Relaxed structures: FeNiP2Br2

In FeNiP2Br2 at 6 GPa, every Br atom was replaced by Cl or I. Each began in the structure of FeNiP2Br2, and the atoms and the lattice relaxed at 6 GPa within its symmetry.

FeNiP2Br2 (Pm), at 6 GPa, relaxed in r2SCAN (VASP):
{"group": "Pm", "cell": {"a": 5.24, "b": 3.362, "c": 5.571, "beta": 93.48}, "sites": [["Br", "1a", 0.7131, 0, 0.8609], ["Br", "1b", 0.8335, 0.5, 0.3629], ["Fe", "1b", 0.0515, 0.5, 0.9902], ["Ni", "1a", 0.4207, 0, 0.5054], ["P", "1a", 0.2639, 0, 0.1336], ["P", "1b", 0.2173, 0.5, 0.6469]]}

FeNiP2Br2 (Pm), at 6 GPa, relaxed in LDA (SIESTA):
{"group": "Pm", "cell": {"a": 5.048, "b": 3.308, "c": 5.539, "beta": 91.44}, "sites": [["Br", "1a", 0.7102, 0, 0.8647], ["Br", "1b", 0.8165, 0.5, 0.3651], ["Fe", "1b", 0.0446, 0.5, 0.9913], ["Ni", "1a", 0.4387, 0, 0.4957], ["P", "1a", 0.264, 0, 0.1319], ["P", "1b", 0.226, 0.5, 0.6513]]}

FeNiP2Cl2 (Pm), at 6 GPa, relaxed in r2SCAN (VASP) (doubtful: two programs disagree under PBEsol):
{"group": "Pm", "cell": {"a": 5.217, "b": 3.255, "c": 5.397, "beta": 95.93}, "sites": [["Cl", "1a", 0.7165, 0, 0.8553], ["Cl", "1b", 0.8502, 0.5, 0.3596], ["Fe", "1b", 0.0412, 0.5, 0.9895], ["Ni", "1a", 0.4227, 0, 0.5196], ["P", "1a", 0.2698, 0, 0.1357], ["P", "1b", 0.1996, 0.5, 0.6403]]}

FeNiP2Cl2 (Pm), at 6 GPa, relaxed in PBEsol (VASP) (doubtful: two programs disagree under PBEsol):
{"group": "Pm", "cell": {"a": 5.018, "b": 3.228, "c": 5.371, "beta": 93.45}, "sites": [["Cl", "1a", 0.7097, 0, 0.8617], ["Cl", "1b", 0.8362, 0.5, 0.3636], ["Fe", "1b", 0.0331, 0.5, 0.9918], ["Ni", "1a", 0.4419, 0, 0.5083], ["P", "1a", 0.27, 0, 0.1312], ["P", "1b", 0.2089, 0.5, 0.6434]]}

FeNiP2Cl2 (Pm), at 6 GPa, relaxed in LDA (SIESTA):
{"group": "Pm", "cell": {"a": 4.927, "b": 3.213, "c": 5.363, "beta": 92.28}, "sites": [["Cl", "1a", 0.7089, 0, 0.8635], ["Cl", "1b", 0.8252, 0.5, 0.3647], ["Fe", "1b", 0.031, 0.5, 0.9926], ["Ni", "1a", 0.4502, 0, 0.5026], ["P", "1a", 0.2696, 0, 0.1302], ["P", "1b", 0.2152, 0.5, 0.6464]]}

FeNiP2I2 (Pm), at 6 GPa, relaxed in r2SCAN (VASP) (doubtful: two programs disagree under PBEsol):
{"group": "Pm", "cell": {"a": 5.288, "b": 3.527, "c": 5.825, "beta": 92.5}, "sites": [["Fe", "1b", 0.0625, 0.5, 0.9898], ["I", "1a", 0.7137, 0, 0.8632], ["I", "1b", 0.8243, 0.5, 0.3626], ["Ni", "1a", 0.4117, 0, 0.5007], ["P", "1a", 0.2613, 0, 0.1337], ["P", "1b", 0.2265, 0.5, 0.6501]]}

FeNiP2I2 (Pm), at 6 GPa, relaxed in PBEsol (VASP) (doubtful: two programs disagree under PBEsol):
{"group": "Pm", "cell": {"a": 5.106, "b": 3.506, "c": 5.801, "beta": 91.41}, "sites": [["Fe", "1b", 0.0573, 0.5, 0.9905], ["I", "1a", 0.7158, 0, 0.8641], ["I", "1b", 0.81, 0.5, 0.3623], ["Ni", "1a", 0.4251, 0, 0.4958], ["P", "1a", 0.2607, 0, 0.1338], ["P", "1b", 0.2312, 0.5, 0.6535]]}

FeNiP2I2 (Pm), at 6 GPa, relaxed in LDA (SIESTA):
{"group": "Pm", "cell": {"a": 5.145, "b": 3.476, "c": 5.802, "beta": 91.15}, "sites": [["Fe", "1b", 0.0618, 0.5, 0.9908], ["I", "1a", 0.7158, 0, 0.8624], ["I", "1b", 0.8066, 0.5, 0.3611], ["Ni", "1a", 0.4225, 0, 0.4944], ["P", "1a", 0.2595, 0, 0.1355], ["P", "1b", 0.2339, 0.5, 0.6558]]}
